Ba4CoCuAg2N2 (I4/mmm)

This crystal was derived from Sr2CoAgN (P4/mmm) by replacing 50% of the Co by Cu in an ordered pattern, then replacing Sr by Ba.

r2SCAN: meta-GGA DFT, gave the structure
HSE06: hybrid DFT, relaxed for itself
PBEsol: plane-wave DFT, relaxed for itself

Computing times, on virtual CPUs of a shared AMD EPYC server
Method | k-points | One run
r2SCAN | 6×6×6 | 82 s on 1 CPU
PBEsol | 6×6×6 | 64 s on 1 CPU
r2SCAN+rVV10 | 6×6×6 | 68 s on 1 CPU
HSE06 | 6×6×6 | 89 s on 8 CPUs
One run is the wall time to compute the 10-atom cell from scratch, at fixed geometry with those k-points, plus any analysis of its bands, orbitals and charges, which differs between methods.

The properties listed below are for a state with no moment on Co. HSE06 tends to make a metal's bands too wide and its moments too large, so a GGA is often nearer to measurement. The density of states is a broadened average over interpolated bands, and can be 20% or more from the value at the Fermi level itself.

The crystal is tetragonal (I4/mmm). Its primitive cell in extended XYZ format, in Å:
10
Lattice="5.8201 0 3.5863 0 5.8201 3.5863 -5.8201 0 3.5863" pbc="T T T"
N 0 0 1.838
N 0 0 5.335
Cu 0 0 0
Co 0 0 3.586
Ba 0 2.91 1.793
Ba 0 2.91 5.379
Ba 2.91 0 1.793
Ba -2.91 0 1.793
Ag -2.91 2.91 3.586
Ag 2.91 2.91 3.586

At 0 K, r2SCAN finds it unstable, with imaginary vibration at the zone centre (down to 26i cm⁻¹).

Property | Method and value
Formation energy (eV/atom) | r2SCAN gives −0.319, HSE06 gives −0.161, PBEsol gives −0.330
Volume per atom (Å³) | r2SCAN gives 24.30, HSE06 gives 24.58, PBEsol gives 23.32
Bulk modulus (GPa) | PBEsol gives 58
Density of states at E_F (states/eV per atom) | r2SCAN gives 0.48, HSE06 gives 0.40, PBEsol gives 0.48
Shear modulus (GPa) | PBEsol gives 29
Debye temperature from elasticity (K) | PBEsol gives 246

It has no band gap in r2SCAN. It has none in HSE06 either. PBEsol+DMFT in the program w2dynamics has no result, as its moments came out too far above those with which the cell was relaxed.